Ni2Ag3Cu2Ga (Pmmm)

The starting structure is that of NiCu2Zn (P4/mmm), with half of the Cu replaced by Ag and Zn replaced by equal parts of Ag and Ga in one ordered arrangement.

How was it computed?
PBE: plane-wave DFT (Quantum ESPRESSO), gave the structure
PET-OMat-S: machine-learned potential, relaxed for itself

Computing times, on virtual CPUs of a shared server
Method | k-points | One run
PBE (Quantum ESPRESSO) | 10×9×5 | 2.5 min on 8 CPUs
SCAN (VASP) | 10×9×5 | not given
PET-OMat-S | n/a | under 1 s on 1 CPU
One run is the wall time to compute the 8-atom cell from scratch, at fixed geometry with those k-points, plus any analysis of its bands, orbitals and charges, which differs between methods.

The properties listed below are for a state with no moment on Ni. The density of states is a broadened average over interpolated bands, and can be 20% or more from the value at the Fermi level itself.

Where are the atoms?
{"space_group": "Pmmm (No. 47)", "abc_angstrom": [3.82, 4.049, 7.324], "angles": [90, 90, 90], "sites": [["Ni", "2q", 0, 0, 0.2321], ["Cu", "2t", 0.5, 0.5, 0.2471], ["Ga", "1b", 0.5, 0, 0], ["Ag", "1e", 0, 0.5, 0], ["Ag", "1g", 0, 0.5, 0.5], ["Ag", "1d", 0.5, 0, 0.5]]}

What does the calculation predict?
Method | Formation energy (eV/atom) | Volume per atom (Å³) | Bulk modulus (GPa) | Density of states at E_F (states/eV per atom)
PBE | 0.047 | 14.16 | n/a | 0.31
PET-OMat-S | 0.042 | 14.07 | 124 | n/a

It has no band gap in PBE.

What is known of its stability?
At 0 K, PET-OMat-S finds a vibration that is very soft or unstable. In PBE it is unstable against its elements.